Relaxed structures: GeO2

Shear strain was applied to GeO2 between [110] and [001]. The strain is the decrease of the right angle between them, in hundredths of a radian. Only the atoms relaxed in the strained cells.

GeO2 (P42/mnm), +1.12% shear strain between [110] and [001], relaxed in PBEsol:
{"group": "C2/m", "cell": {"a": 6.262, "b": 6.262, "c": 2.884, "beta": 90.64}, "sites": [["Ge", "2a", 0, 0, 0], ["Ge", "2d", 0, 0.5, 0.5], ["O", "4h", 0, 0.1937, 0.5], ["O", "4i", 0.1937, 0.5, 0.0012]]}

GeO2 (P42/mnm), +2.25% shear strain between [110] and [001], relaxed in PBEsol:
{"group": "C2/m", "cell": {"a": 6.263, "b": 6.262, "c": 2.884, "beta": 91.29}, "sites": [["Ge", "2a", 0, 0, 0], ["Ge", "2d", 0, 0.5, 0.5], ["O", "4h", 0, 0.1937, 0.5], ["O", "4i", 0.1937, 0.5, 0.0023]]}

GeO2 (P42/mnm), +3.38% shear strain between [110] and [001], relaxed in PBEsol:
{"group": "C2/m", "cell": {"a": 6.263, "b": 6.262, "c": 2.885, "beta": 91.94}, "sites": [["Ge", "2a", 0, 0, 0], ["Ge", "2d", 0, 0.5, 0.5], ["O", "4h", 0, 0.1937, 0.5], ["O", "4i", 0.1938, 0.5, 0.0035]]}
